Relaxed structures: Hf2Zr3C2N3

Films of Hf2Zr3C2N3 with (010) faces were cut to different thicknesses. Each has the bulk's composition, and bare surfaces. Indices refer to the conventional cell of the ordered crystal (Immm). The in-plane lattice was held at the bulk's, and all atoms relaxed.

The (010) surface of Hf2Zr3C2N3 (Immm), 4.6 Å film, relaxed in PBEsol (Quantum ESPRESSO):
20
Lattice="16.2034 0 0 0 3.2441 0 0 0 15.2815" pbc="T T F"
C 6.41 1.622 6.423
C 9.793 1.622 6.423
Zr 8.102 0 6.51
N 0 1.622 6.504
Zr 1.564 0 6.631
Hf 4.87 0 6.57
Hf 11.333 0 6.57
Zr 14.639 0 6.631
N 3.232 1.622 6.589
N 12.971 1.622 6.589
N 4.869 0 8.693
N 11.334 0 8.693
Hf 3.231 1.622 8.712
Zr 6.537 1.622 8.651
Zr 9.666 1.622 8.651
Hf 12.972 1.622 8.712
N 8.102 0 8.777
Zr 0 1.622 8.771
C 1.692 0 8.859
C 14.512 0 8.859

The (010) surface of Hf2Zr3C2N3 (Immm), 6.8 Å film, relaxed in PBEsol (Quantum ESPRESSO):
30
Lattice="16.2034 0 0 0 3.2441 0 0 0 17.5631" pbc="T T F"
N 0 1.622 6.429
N 3.234 1.622 6.504
C 6.418 1.622 6.459
C 9.786 1.622 6.459
N 12.969 1.622 6.504
Zr 1.602 0 6.601
Hf 4.849 0 6.634
Zr 8.102 0 6.569
Hf 11.354 0 6.634
Zr 14.601 0 6.601
C 1.651 0 8.782
N 4.836 0 8.782
N 8.102 0 8.782
N 11.367 0 8.782
C 14.552 0 8.782
Zr 0 1.622 8.782
Hf 3.208 1.622 8.782
Zr 6.517 1.622 8.782
Zr 9.687 1.622 8.782
Hf 12.995 1.622 8.782
Hf 4.849 0 10.929
Hf 11.354 0 10.929
Zr 1.602 0 10.962
Zr 8.102 0 10.994
Zr 14.601 0 10.962
N 0 1.622 11.134
N 3.234 1.622 11.059
C 6.418 1.622 11.104
C 9.786 1.622 11.104
N 12.969 1.622 11.059

The (010) surface of Hf2Zr3C2N3 (Immm), 9.1 Å film, relaxed in PBEsol (Quantum ESPRESSO):
40
Lattice="16.2034 0 0 0 3.2441 0 0 0 19.8446" pbc="T T F"
Zr 8.102 0 6.521
N 0 1.622 6.499
N 3.234 1.622 6.542
C 6.419 1.622 6.454
C 9.784 1.622 6.454
N 12.97 1.622 6.542
Zr 1.608 0 6.623
Hf 4.842 0 6.618
Hf 11.361 0 6.618
Zr 14.595 0 6.623
C 1.654 0 8.748
N 4.836 0 8.709
N 8.102 0 8.66
N 11.368 0 8.709
C 14.549 0 8.748
Hf 3.22 1.622 8.845
Zr 6.502 1.622 8.783
Zr 9.702 1.622 8.783
Hf 12.983 1.622 8.845
Zr 0 1.622 8.857
Hf 4.881 0 11
Zr 8.102 0 10.987
Hf 11.322 0 11
Zr 1.6 0 11.061
Zr 14.603 0 11.061
N 3.266 1.622 11.135
C 6.447 1.622 11.097
C 9.756 1.622 11.097
N 12.937 1.622 11.135
N 0 1.622 11.185
Hf 3.26 1.622 13.227
Zr 6.494 1.622 13.221
Zr 9.71 1.622 13.221
Hf 12.944 1.622 13.227
N 4.868 0 13.303
N 8.102 0 13.346
N 11.335 0 13.303
Zr 0 1.622 13.323
C 1.683 0 13.39
C 14.521 0 13.39
